Relaxed structures: Hf2AlN

Films of Hf2AlN were cut with (10-10) or (11-20) faces. Each has the bulk's composition, and bare surfaces. Indices refer to the conventional cell of the ordered crystal (P63/mmc). The in-plane lattice was held at the bulk's, and all atoms relaxed.

Hf2AlN (P63/mmc), relaxed in PBEsol:
{"group": "P6_3/mmc", "cell": {"a": 3.167, "c": 14.198}, "sites": [["Al", "2c", "1/3", "2/3", 0.25], ["Hf", "4f", "1/3", "2/3", 0.589], ["N", "2a", 0, 0, 0]]}

The (10-10) surface of Hf2AlN (P63/mmc), 13.7 Å film, relaxed in r2SCAN:
40
Lattice="3.1801 0 0 0 14.2784 0 0 0 25.7992" pbc="T T F"
Hf 0 8.866 6.729
Hf 0 12.551 6.729
Al 0 3.57 6.753
N 1.59 7.483 7.284
N 1.59 13.935 7.284
Hf 0 1.026 8.117
Hf 0 6.113 8.117
Al 0 10.709 8.828
Al 1.59 3.57 9.143
Hf 1.59 8.47 9.357
Hf 1.59 12.947 9.357
N 0 0.013 10.138
N 0 7.126 10.138
Hf 1.59 1.275 11.003
Hf 1.59 5.865 11.003
Al 1.59 10.709 11.239
Al 0 3.57 11.937
Hf 0 8.419 12.038
Hf 0 12.998 12.038
N 1.59 0 12.9
N 1.59 7.139 12.9
Hf 0 1.28 13.761
Hf 0 5.859 13.761
Al 0 10.709 13.862
Al 1.59 3.57 14.56
Hf 1.59 8.414 14.796
Hf 1.59 13.004 14.796
N 0 7.152 15.661
N 0 14.265 15.661
Hf 1.59 1.331 16.442
Hf 1.59 5.808 16.442
Al 1.59 10.709 16.656
Al 0 3.57 16.971
Hf 0 8.165 17.682
Hf 0 13.252 17.682
N 1.59 0.344 18.515
N 1.59 6.795 18.515
Al 0 10.709 19.046
Hf 0 1.727 19.07
Hf 0 5.412 19.07

The (10-10) surface of Hf2AlN (P63/mmc), 13.7 Å film, relaxed in PBEsol:
40
Lattice="3.1669 0 0 0 14.1978 0 0 0 25.7992" pbc="T T F"
Hf 0 8.773 6.744
Hf 0 12.524 6.744
Al 0 3.549 6.774
N 1.583 7.4 7.311
N 1.583 13.897 7.311
Hf 0 1.024 8.155
Hf 0 6.075 8.155
Al 0 10.648 8.8
Al 1.583 3.549 9.172
Hf 1.583 8.415 9.359
Hf 1.583 12.882 9.359
N 0 0.009 10.152
N 0 7.09 10.152
Hf 1.583 1.261 11.026
Hf 1.583 5.837 11.026
Al 1.583 10.648 11.23
Al 0 3.549 11.938
Hf 0 8.363 12.034
Hf 0 12.934 12.034
N 1.583 0 12.9
N 1.583 7.099 12.9
Hf 0 1.264 13.765
Hf 0 5.835 13.765
Al 0 10.648 13.861
Al 1.583 3.549 14.569
Hf 1.583 8.36 14.773
Hf 1.583 12.936 14.773
N 0 7.108 15.647
N 0 14.188 15.647
Hf 1.583 1.316 16.44
Hf 1.583 5.783 16.44
Al 1.583 10.648 16.628
Al 0 3.549 16.999
Hf 0 8.123 17.645
Hf 0 13.174 17.645
N 1.583 0.301 18.488
N 1.583 6.798 18.488
Al 0 10.648 19.025
Hf 0 1.674 19.055
Hf 0 5.425 19.055

The (11-20) surface of Hf2AlN (P63/mmc), 7.9 Å film, relaxed in r2SCAN:
40
Lattice="14.2784 0 0 0 5.5081 0 0 0 19.334" pbc="T T F"
Hf 1.144 1.018 6.478
Hf 5.995 1.018 6.478
Hf 8.283 4.49 6.478
Hf 13.134 4.49 6.478
N 0 2.754 6.583
N 7.139 2.754 6.583
Al 10.709 0.584 6.92
Al 3.57 4.924 6.92
Al 3.57 1.963 7.914
Al 10.709 3.546 7.914
Hf 8.398 1.823 8.049
Hf 13.019 1.823 8.049
Hf 1.259 3.685 8.049
Hf 5.88 3.685 8.049
N 0 0 8.059
N 7.139 0 8.059
Hf 1.319 0.913 9.667
Hf 5.82 0.913 9.667
Al 10.709 1.157 9.667
N 0 2.754 9.667
N 7.139 2.754 9.667
Al 3.57 4.351 9.667
Hf 8.458 4.595 9.667
Hf 12.959 4.595 9.667
N 0 0 11.275
N 7.139 0 11.275
Hf 8.398 1.823 11.284
Hf 13.019 1.823 11.284
Hf 1.259 3.685 11.284
Hf 5.88 3.685 11.284
Al 3.57 1.963 11.42
Al 10.709 3.546 11.42
Al 10.709 0.584 12.414
Al 3.57 4.924 12.414
N 0 2.754 12.751
N 7.139 2.754 12.751
Hf 1.144 1.018 12.856
Hf 5.995 1.018 12.856
Hf 8.283 4.49 12.856
Hf 13.134 4.49 12.856

The (11-20) surface of Hf2AlN (P63/mmc), 7.9 Å film, relaxed in PBEsol:
40
Lattice="14.1978 0 0 0 5.4852 0 0 0 19.334" pbc="T T F"
Hf 1.146 1.016 6.51
Hf 5.952 1.016 6.51
Hf 8.245 4.47 6.51
Hf 13.051 4.47 6.51
N 0 2.743 6.583
N 7.099 2.743 6.583
Al 10.648 0.644 6.843
Al 3.549 4.841 6.843
Al 3.549 1.916 7.973
Al 10.648 3.57 7.973
N 0 0 8.057
N 7.099 0 8.057
Hf 8.352 1.815 8.058
Hf 12.945 1.815 8.058
Hf 1.253 3.67 8.058
Hf 5.846 3.67 8.058
Hf 1.271 0.914 9.667
Hf 5.828 0.914 9.667
Al 10.648 1.045 9.667
N 0 2.743 9.667
N 7.099 2.743 9.667
Al 3.549 4.44 9.667
Hf 8.369 4.572 9.667
Hf 12.927 4.572 9.667
N 0 0 11.277
N 7.099 0 11.277
Hf 8.352 1.815 11.276
Hf 12.945 1.815 11.276
Hf 1.253 3.67 11.276
Hf 5.846 3.67 11.276
Al 3.549 1.916 11.361
Al 10.648 3.57 11.361
Al 10.648 0.644 12.491
Al 3.549 4.841 12.491
Hf 1.146 1.016 12.824
Hf 5.952 1.016 12.824
N 0 2.743 12.751
N 7.099 2.743 12.751
Hf 8.245 4.47 12.824
Hf 13.051 4.47 12.824
